Relaxed structures: CdZn4Se5

In CdZn4Se5, every Zn atom was replaced by Mg or Hg. Each began in the structure of CdZn4Se5, and the atoms and the lattice relaxed within its symmetry.

CdMg4Se5 (I-4m2), relaxed in PBE (VASP):
{"group": "I-4m2", "cell": {"a": 4.273, "c": 30.077}, "sites": [["Cd", "2b", 0, 0, 0.5], ["Mg", "4e", 0, 0, 0.1024], ["Mg", "4e", 0, 0, 0.2992], ["Se", "2c", 0, 0.5, 0.25], ["Se", "4f", 0, 0.5, 0.0536], ["Se", "4f", 0, 0.5, 0.6516]]}
